Relaxed structures: In3GaSe2S2

In In3GaSe2S2, one In atom in 18 (site 4 of 6) was replaced by Al, Zn or Sn. All runs used one cell of 48 atoms, in which the atoms and the lattice relaxed.

In3GaSe2S2 (P3m1), relaxed in r2SCAN+D3(BJ)-ATM:
{"group": "P3m1", "cell": {"a": 3.877, "c": 33.053}, "sites": [["Ga", "1a", 0, 0, 0.1671], ["Ga", "1a", 0, 0, 0.667], ["In", "1a", 0, 0, 0.0877], ["In", "1a", 0, 0, 0.5879], ["In", "1b", "1/3", "2/3", 0.3243], ["In", "1b", "1/3", "2/3", 0.4086], ["In", "1b", "1/3", "2/3", 0.8402], ["In", "1b", "1/3", "2/3", 0.9245], ["S", "1a", 0, 0, 0.2891], ["S", "1a", 0, 0, 0.9596], ["S", "1b", "1/3", "2/3", 0.0526], ["S", "1b", "1/3", "2/3", 0.1953], ["Se", "1a", 0, 0, 0.4493], ["Se", "1a", 0, 0, 0.7994], ["Se", "1b", "1/3", "2/3", 0.5472], ["Se", "1b", "1/3", "2/3", 0.7005]]}

Al substituting for In (site 4 of 6) in In3GaSe2S2 (P3m1), 1 in 18, relaxed in r2SCAN+D3(BJ):
{"group": "P31m", "cell": {"a": 6.686, "c": 32.861}, "sites": [["Al", "1a", 0, 0, 0.3186], ["Ga", "3c", 0, 0.6659, 0.1682], ["Ga", "3c", 0, 0.6662, 0.6665], ["In", "1a", 0, 0, 0.4008], ["In", "1a", 0, 0, 0.8399], ["In", "1a", 0, 0, 0.9246], ["In", "2b", "1/3", "2/3", 0.3261], ["In", "2b", "1/3", "2/3", 0.4106], ["In", "2b", "1/3", "2/3", 0.8399], ["In", "2b", "1/3", "2/3", 0.9246], ["In", "3c", 0, 0.6661, 0.0884], ["In", "3c", 0, 0.6661, 0.587], ["S", "1a", 0, 0, 0.0531], ["S", "1a", 0, 0, 0.1964], ["S", "2b", "1/3", "2/3", 0.0528], ["S", "2b", "1/3", "2/3", 0.1971], ["S", "3c", 0, 0.6667, 0.9602], ["S", "3c", 0, 0.6843, 0.2911], ["Se", "1a", 0, 0, 0.5462], ["Se", "1a", 0, 0, 0.7003], ["Se", "2b", "1/3", "2/3", 0.5458], ["Se", "2b", "1/3", "2/3", 0.7005], ["Se", "3c", 0, 0.6667, 0.7987], ["Se", "3c", 0, 0.6798, 0.4483]]}

Al substituting for In (site 4 of 6) in In3GaSe2S2 (P3m1), 1 in 18, relaxed in rVV10:
{"group": "P31m", "cell": {"a": 6.828, "c": 32.769}, "sites": [["Al", "1a", 0, 0, 0.3169], ["Ga", "3c", 0, 0.6656, 0.169], ["Ga", "3c", 0, 0.6662, 0.6672], ["In", "1a", 0, 0, 0.4004], ["In", "1a", 0, 0, 0.8394], ["In", "1a", 0, 0, 0.9257], ["In", "2b", "1/3", "2/3", 0.3253], ["In", "2b", "1/3", "2/3", 0.4117], ["In", "2b", "1/3", "2/3", 0.8394], ["In", "2b", "1/3", "2/3", 0.9258], ["In", "3c", 0, 0.6659, 0.0875], ["In", "3c", 0, 0.6661, 0.586], ["S", "1a", 0, 0, 0.0518], ["S", "1a", 0, 0, 0.1976], ["S", "2b", "1/3", "2/3", 0.0514], ["S", "2b", "1/3", "2/3", 0.1986], ["S", "3c", 0, 0.6667, 0.9618], ["S", "3c", 0, 0.686, 0.2898], ["Se", "1a", 0, 0, 0.5443], ["Se", "1a", 0, 0, 0.702], ["Se", "2b", "1/3", "2/3", 0.5439], ["Se", "2b", "1/3", "2/3", 0.7022], ["Se", "3c", 0, 0.6667, 0.7973], ["Se", "3c", 0, 0.6814, 0.4497]]}

Al substituting for In (site 4 of 6) in In3GaSe2S2 (P3m1), 1 in 18, relaxed in r2SCAN+D3(BJ)-ATM:
{"group": "P31m", "cell": {"a": 6.692, "c": 33.013}, "sites": [["Al", "1a", 0, 0, 0.3188], ["Ga", "3c", 0, 0.666, 0.1681], ["Ga", "3c", 0, 0.6663, 0.6663], ["In", "1a", 0, 0, 0.4007], ["In", "1a", 0, 0, 0.8401], ["In", "1a", 0, 0, 0.9245], ["In", "2b", "1/3", "2/3", 0.3262], ["In", "2b", "1/3", "2/3", 0.4104], ["In", "2b", "1/3", "2/3", 0.8401], ["In", "2b", "1/3", "2/3", 0.9245], ["In", "3c", 0, 0.6661, 0.0886], ["In", "3c", 0, 0.6662, 0.5871], ["S", "1a", 0, 0, 0.0535], ["S", "1a", 0, 0, 0.1962], ["S", "2b", "1/3", "2/3", 0.0532], ["S", "2b", "1/3", "2/3", 0.1968], ["S", "3c", 0, 0.6667, 0.9599], ["S", "3c", 0, 0.6844, 0.2914], ["Se", "1a", 0, 0, 0.5465], ["Se", "1a", 0, 0, 0.6999], ["Se", "2b", "1/3", "2/3", 0.5461], ["Se", "2b", "1/3", "2/3", 0.7001], ["Se", "3c", 0, "2/3", 0.7991], ["Se", "3c", 0, 0.6797, 0.4479]]}

Zn substituting for In (site 4 of 6) in In3GaSe2S2 (P3m1), 1 in 18, spin-polarized, relaxed in r2SCAN+D3(BJ):
{"group": "P31m", "cell": {"a": 6.711, "c": 32.467}, "sites": [["Ga", "3c", 0, 0.6662, 0.6651], ["Ga", "3c", 0, 0.6663, 0.171], ["In", "1a", 0, 0, 0.4011], ["In", "1a", 0, 0, 0.8397], ["In", "1a", 0, 0, 0.9255], ["In", "2b", "1/3", "2/3", 0.3239], ["In", "2b", "1/3", "2/3", 0.4092], ["In", "2b", "1/3", "2/3", 0.8397], ["In", "2b", "1/3", "2/3", 0.9255], ["In", "3c", 0, 0.6661, 0.5847], ["In", "3c", 0, 0.6662, 0.0902], ["S", "1a", 0, 0, 0.0545], ["S", "1a", 0, 0, 0.199], ["S", "2b", "1/3", "2/3", 0.0543], ["S", "2b", "1/3", "2/3", 0.1994], ["S", "3c", 0, 0.6667, 0.9611], ["S", "3c", 0, 0.678, 0.2917], ["Se", "1a", 0, 0, 0.5437], ["Se", "1a", 0, 0, 0.6991], ["Se", "2b", "1/3", "2/3", 0.5433], ["Se", "2b", "1/3", "2/3", 0.6993], ["Se", "3c", 0, 0.6667, 0.7982], ["Se", "3c", 0, 0.6769, 0.4481], ["Zn", "1a", 0, 0, 0.3182]]}

Zn substituting for In (site 4 of 6) in In3GaSe2S2 (P3m1), 1 in 18, spin-polarized, relaxed in rVV10:
{"group": "P31m", "cell": {"a": 6.852, "c": 32.442}, "sites": [["Ga", "3c", 0, 0.6661, 0.6663], ["Ga", "3c", 0, 0.6662, 0.1712], ["In", "1a", 0, 0, 0.4007], ["In", "1a", 0, 0, 0.8392], ["In", "1a", 0, 0, 0.9265], ["In", "2b", "1/3", "2/3", 0.3232], ["In", "2b", "1/3", "2/3", 0.4103], ["In", "2b", "1/3", "2/3", 0.8392], ["In", "2b", "1/3", "2/3", 0.9265], ["In", "3c", 0, 0.6658, 0.5842], ["In", "3c", 0, 0.6662, 0.0888], ["S", "1a", 0, 0, 0.0528], ["S", "1a", 0, 0, 0.1998], ["S", "2b", "1/3", "2/3", 0.0525], ["S", "2b", "1/3", "2/3", 0.2003], ["S", "3c", 0, 0.6667, 0.9625], ["S", "3c", 0, 0.6775, 0.2904], ["Se", "1a", 0, 0, 0.5425], ["Se", "1a", 0, 0, 0.7012], ["Se", "2b", "1/3", "2/3", 0.5419], ["Se", "2b", "1/3", "2/3", 0.7015], ["Se", "3c", 0, 0.6667, 0.7969], ["Se", "3c", 0, 0.6779, 0.4497], ["Zn", "1a", 0, 0, 0.3168]]}

Zn substituting for In (site 4 of 6) in In3GaSe2S2 (P3m1), 1 in 18, spin-polarized, relaxed in r2SCAN+D3(BJ)-ATM:
{"group": "P31m", "cell": {"a": 6.719, "c": 32.594}, "sites": [["Ga", "3c", 0, 0.6662, 0.6649], ["Ga", "3c", 0, 0.6663, 0.1709], ["In", "1a", 0, 0, 0.401], ["In", "1a", 0, 0, 0.8399], ["In", "1a", 0, 0, 0.9254], ["In", "2b", "1/3", "2/3", 0.324], ["In", "2b", "1/3", "2/3", 0.409], ["In", "2b", "1/3", "2/3", 0.8399], ["In", "2b", "1/3", "2/3", 0.9254], ["In", "3c", 0, 0.6661, 0.5847], ["In", "3c", 0, 0.6663, 0.0903], ["S", "1a", 0, 0, 0.0549], ["S", "1a", 0, 0, 0.1988], ["S", "2b", "1/3", "2/3", 0.0546], ["S", "2b", "1/3", "2/3", 0.1992], ["S", "3c", 0, 0.6667, 0.9609], ["S", "3c", 0, 0.678, 0.292], ["Se", "1a", 0, 0, 0.5439], ["Se", "1a", 0, 0, 0.6987], ["Se", "2b", "1/3", "2/3", 0.5435], ["Se", "2b", "1/3", "2/3", 0.6989], ["Se", "3c", 0, 0.6667, 0.7986], ["Se", "3c", 0, 0.6768, 0.4478], ["Zn", "1a", 0, 0, 0.3183]]}

Sn substituting for In (site 4 of 6) in In3GaSe2S2 (P3m1), 1 in 18, spin-polarized, relaxed in r2SCAN+D3(BJ):
{"group": "P31m", "cell": {"a": 6.726, "c": 32.921}, "sites": [["Ga", "3c", 0, 0.6667, 0.6678], ["Ga", "3c", 0, 0.6668, 0.1665], ["In", "1a", 0, 0, 0.4109], ["In", "1a", 0, 0, 0.8399], ["In", "1a", 0, 0, 0.9245], ["In", "2b", "1/3", "2/3", 0.3253], ["In", "2b", "1/3", "2/3", 0.41], ["In", "2b", "1/3", "2/3", 0.8399], ["In", "2b", "1/3", "2/3", 0.9245], ["In", "3c", 0, 0.6666, 0.5884], ["In", "3c", 0, 0.6672, 0.0868], ["S", "1a", 0, 0, 0.0516], ["S", "1a", 0, 0, 0.1951], ["S", "2b", "1/3", "2/3", 0.0519], ["S", "2b", "1/3", "2/3", 0.1947], ["S", "3c", 0, 0.6516, 0.2872], ["S", "3c", 0, 0.6666, 0.9596], ["Se", "1a", 0, 0, 0.5477], ["Se", "1a", 0, 0, 0.7012], ["Se", "2b", "1/3", "2/3", 0.5477], ["Se", "2b", "1/3", "2/3", 0.7012], ["Se", "3c", 0, 0.6625, 0.4511], ["Se", "3c", 0, 0.6667, 0.7991], ["Sn", "1a", 0, 0, 0.3195]]}

Sn substituting for In (site 4 of 6) in In3GaSe2S2 (P3m1), 1 in 18, spin-polarized, relaxed in rVV10:
{"group": "P31m", "cell": {"a": 6.875, "c": 32.774}, "sites": [["Ga", "3c", 0, 0.6664, 0.6685], ["Ga", "3c", 0, 0.6666, 0.1674], ["In", "1a", 0, 0, 0.4112], ["In", "1a", 0, 0, 0.8393], ["In", "1a", 0, 0, 0.9257], ["In", "2b", "1/3", "2/3", 0.3245], ["In", "2b", "1/3", "2/3", 0.411], ["In", "2b", "1/3", "2/3", 0.8392], ["In", "2b", "1/3", "2/3", 0.9257], ["In", "3c", 0, 0.6663, 0.5872], ["In", "3c", 0, 0.6672, 0.0858], ["S", "1a", 0, 0, 0.0503], ["S", "1a", 0, 0, 0.1966], ["S", "2b", "1/3", "2/3", 0.0506], ["S", "2b", "1/3", "2/3", 0.1963], ["S", "3c", 0, 0.6514, 0.2858], ["S", "3c", 0, 0.6666, 0.9613], ["Se", "1a", 0, 0, 0.5457], ["Se", "1a", 0, 0, 0.7028], ["Se", "2b", "1/3", "2/3", 0.5454], ["Se", "2b", "1/3", "2/3", 0.703], ["Se", "3c", 0, 0.6633, 0.4527], ["Se", "3c", 0, 0.6667, 0.7976], ["Sn", "1a", 0, 0, 0.3181]]}

Sn substituting for In (site 4 of 6) in In3GaSe2S2 (P3m1), 1 in 18, spin-polarized, relaxed in r2SCAN+D3(BJ)-ATM:
{"group": "P31m", "cell": {"a": 6.734, "c": 33.029}, "sites": [["Ga", "3c", 0, 0.6665, 0.6675], ["Ga", "3c", 0, 0.6668, 0.1665], ["In", "1a", 0, 0, 0.4096], ["In", "1a", 0, 0, 0.8401], ["In", "1a", 0, 0, 0.9245], ["In", "2b", "1/3", "2/3", 0.3258], ["In", "2b", "1/3", "2/3", 0.4101], ["In", "2b", "1/3", "2/3", 0.8401], ["In", "2b", "1/3", "2/3", 0.9245], ["In", "3c", 0, 0.6664, 0.5883], ["In", "3c", 0, 0.6673, 0.087], ["S", "1a", 0, 0, 0.052], ["S", "1a", 0, 0, 0.195], ["S", "2b", "1/3", "2/3", 0.0523], ["S", "2b", "1/3", "2/3", 0.1947], ["S", "3c", 0, 0.6501, 0.2877], ["S", "3c", 0, 0.6666, 0.9594], ["Se", "1a", 0, 0, 0.5479], ["Se", "1a", 0, 0, 0.7008], ["Se", "2b", "1/3", "2/3", 0.5477], ["Se", "2b", "1/3", "2/3", 0.7008], ["Se", "3c", 0, 0.665, 0.4506], ["Se", "3c", 0, 0.6667, 0.7995], ["Sn", "1a", 0, 0, 0.3188]]}
